Relaxed structures: YScInN3

Films of YScInN3 with (010) faces were cut to different thicknesses. Each has the bulk's composition, and bare surfaces. Indices refer to the conventional cell of the ordered crystal (Imm2). The in-plane lattice was held at the bulk's, and all atoms relaxed.

The (010) surface of YScInN3 (Imm2), 4.7 Å film, relaxed in PBE (VASP):
12
Lattice="9.9368 0 0 0 3.3451 0 0 0 15.3712" pbc="T T F"
N 6.715 0 6.38
Y 4.997 1.673 6.405
N 3.272 0 6.592
Sc 8.298 1.673 6.622
N 9.875 0 6.67
In 1.621 1.673 6.669
Sc 3.33 0 8.749
In 6.589 0 8.702
N 4.906 1.673 8.701
N 8.241 1.673 8.779
Y 0.029 0 8.966
N 1.747 1.673 8.991

The (010) surface of YScInN3 (Imm2), 7.1 Å film, relaxed in PBE (VASP):
18
Lattice="9.9368 0 0 0 3.3451 0 0 0 17.7424" pbc="T T F"
N 9.835 0 6.509
In 1.64 1.673 6.526
Y 4.969 1.673 6.546
N 3.281 0 6.552
N 6.701 0 6.551
Sc 8.302 1.673 6.64
Y 0.09 0 8.871
Sc 3.279 0 8.871
In 6.646 0 8.871
N 1.752 1.673 8.871
N 4.836 1.673 8.871
N 8.34 1.673 8.871
Sc 8.302 1.673 11.102
N 3.281 0 11.191
N 6.701 0 11.191
N 9.835 0 11.234
In 1.64 1.673 11.216
Y 4.969 1.673 11.197

The (010) surface of YScInN3 (Imm2), 9.5 Å film, relaxed in PBE (VASP):
24
Lattice="9.9368 0 0 0 3.3451 0 0 0 20.1135" pbc="T T F"
N 6.701 0 6.489
Y 4.973 1.673 6.494
N 3.257 0 6.582
N 9.858 0 6.559
In 1.616 1.673 6.573
Sc 8.319 1.673 6.636
Sc 3.289 0 8.832
In 6.661 0 8.797
N 4.839 1.673 8.787
N 8.317 1.673 8.834
Y 0.044 0 8.952
N 1.746 1.673 8.961
N 6.714 0 11.152
Y 5.013 1.673 11.161
N 3.349 0 11.28
N 9.807 0 11.326
In 1.692 1.673 11.317
Sc 8.258 1.673 11.281
Sc 3.351 0 13.478
In 6.584 0 13.54
N 8.226 1.673 13.531
Y 0.005 0 13.62
N 1.733 1.673 13.624
N 4.889 1.673 13.554
